Relaxed structures: GeSiO4

Biaxial strain was applied to GeSiO4 in the (001) plane. Positive strain is tensile. Indices refer to the conventional cell of the ordered crystal (C2221). On the tetragonal axes of the simpler crystal in which Si and Ge aren't told apart, (001) is of the type {001}. The atoms and the rest of the lattice relaxed, so that the only stress is the imposed one.

GeSiO4 (C2221), +1% biaxial strain in the (001) plane, relaxed in PBEsol (Quantum ESPRESSO):
{"group": "C222_1", "cell": {"a": 7.131, "b": 7.139, "c": 6.99}, "sites": [["Ge", "4a", 0.1884, 0.5, 0], ["O", "8c", 0.0421, 0.3128, 0.0596], ["O", "8c", 0.1798, 0.0549, 0.2977], ["Si", "4b", 0, 0.1882, 0.25]]}

GeSiO4 (C2221), +2% biaxial strain in the (001) plane, relaxed in PBEsol (Quantum ESPRESSO):
{"group": "C222_1", "cell": {"a": 7.202, "b": 7.21, "c": 6.988}, "sites": [["Ge", "4a", 0.1912, 0.5, 0], ["O", "8c", 0.0458, 0.3156, 0.0611], ["O", "8c", 0.1772, 0.059, 0.2999], ["Si", "4b", 0, 0.1914, 0.25]]}

GeSiO4 (C2221), +3% biaxial strain in the (001) plane, relaxed in PBEsol (Quantum ESPRESSO):
{"group": "C222_1", "cell": {"a": 7.272, "b": 7.28, "c": 6.982}, "sites": [["Ge", "4a", 0.1939, 0.5, 0], ["O", "8c", 0.0494, 0.3182, 0.0626], ["O", "8c", 0.1747, 0.063, 0.302], ["Si", "4b", 0, 0.1944, 0.25]]}

GeSiO4 (C2221), +3% biaxial strain in the (001) plane, other dimensions held, relaxed in PBEsol (Quantum ESPRESSO):
{"group": "C222_1", "cell": {"a": 7.272, "b": 7.28, "c": 7.002}, "sites": [["Ge", "4a", 0.1943, 0.5, 0], ["O", "8c", 0.0498, 0.3185, 0.0632], ["O", "8c", 0.1745, 0.0634, 0.3025], ["Si", "4b", 0, 0.1948, 0.25]]}
